Monoclinic Ag2ZnV2F14 from first principles

The starting structure is that of Zr2Ag2ZnF14 (C2/m), with Zr replaced by V.

Method
VASP relaxed the atoms and the lattice in PBE+U, with PBE PAW potentials (F, V_pv, Zn, Ag), a 520 eV cutoff, Gaussian smearing of 0.05 eV, U = 3.25 eV on V d and 4×4×3 k-points along the computed cell's own vectors. r2SCAN was run once at that geometry, with no U, from the same starting spins. The spins are collinear and spin–orbit coupling is left out, so no moment has an orbital part. An atom's moment is the part within a sphere round it, so the atoms' moments needn't add up to the cell's. In a test, such moments on V to Ni lay typically 0.2 to 0.4 μB from measured ordered moments. In a test, a search of spin orders like the one below ended with antiparallel spins for three in four known antiferromagnets, and with parallel ones for seven in eight ferromagnets.

Computing times, on virtual CPUs of a shared server
Method | k-points | Work | Runs | Total CPU time
PBE+U (VASP) | 4×4×3 | 1 cell of 19 atoms, relaxed | 8 | 3.1 h
r2SCAN (VASP) | 4×4×3 | 1 cell of 19 atoms, fixed geometry | 1 | 1.8 h
A total includes any relaxation, mostly from another method's geometry, and further runs for band edges, spin states, other properties or references, whose cells and meshes can differ.

The PBE+U formation energy is against the pure elements, each relaxed by the same method but with no U on V. It includes the fitted corrections of Wang et al. (2021) that the Materials Project uses: −0.462 eV for each F and −1.700 eV for each V. In a test on known compounds, such values lay typically 0.05 eV per atom from measured enthalpies, and over 0.18 in one case of ten. It doesn't show whether the crystal is stable against other compounds.

Structure
The crystal is monoclinic (C2/m). Its 19-atom cell in JSON:
{"lattice_angstrom": [[4.415, -3.2485, 0.004], [4.415, 3.2485, 0.004], [-0.1455, 0.0, 9.0642]], "species": ["F", "F", "F", "F", "F", "F", "F", "F", "F", "F", "F", "F", "F", "F", "V", "V", "Zn", "Ag", "Ag"], "fractional": [[0.0, 0.0, 0.0], [0.1951, 0.6252, 0.8574], [0.6252, 0.1951, 0.8574], [0.695, 0.695, 0.8813], [0.0864, 0.0864, 0.7184], [0.9894, 0.6428, 0.6294], [0.6428, 0.9894, 0.6294], [0.5, 0.5, 0.5], [0.3572, 0.0106, 0.3706], [0.0106, 0.3572, 0.3706], [0.9136, 0.9136, 0.2816], [0.305, 0.305, 0.1187], [0.3748, 0.8049, 0.1426], [0.8049, 0.3748, 0.1426], [0.8918, 0.8918, 0.8005], [0.1082, 0.1082, 0.1995], [0.5, 0.5, 0.0], [0.3047, 0.3047, 0.6156], [0.6953, 0.6953, 0.3844]]}

Spin moments in μB, in the same order of atoms:
PBE+U: 0.00 −0.02 −0.02 0.01 0.02 0.02 0.02 0.00 −0.02 −0.02 −0.02 −0.01 0.02 0.02 1.02 −1.02 0.00 0.15 −0.15
r2SCAN: 0.00 −0.02 −0.02 0.01 0.01 −0.01 −0.01 0.00 0.01 0.01 −0.01 −0.01 0.02 0.02 0.93 −0.93 0.00 −0.01 0.03

Results
Property | Method and value
Net spin moment of the 19-atom cell | PBE+U gives 0.00 μB, r2SCAN gives 0.02 μB
Formation energy | PBE+U gives −2.412 eV/atom
Volume | PBE+U gives 13.68 Å³ per atom

In PBE+U the state given has antiparallel spins that cancel, and a gap at the computed k-points. Its spins started with sizes of 3 μB on V. The crystal was first relaxed from a start with parallel spins, and one other pattern of signs was then tried at that geometry. That lay 4 meV per atom of V below the first state, so it was relaxed in its turn and is the one given. The first had parallel spins, with a net moment of 2.01 μB for this cell. So small a difference leaves the true order open. The relaxation kept the symmetry of the atoms and their starting spins. Any distortions of under 0.02 Å were then averaged out.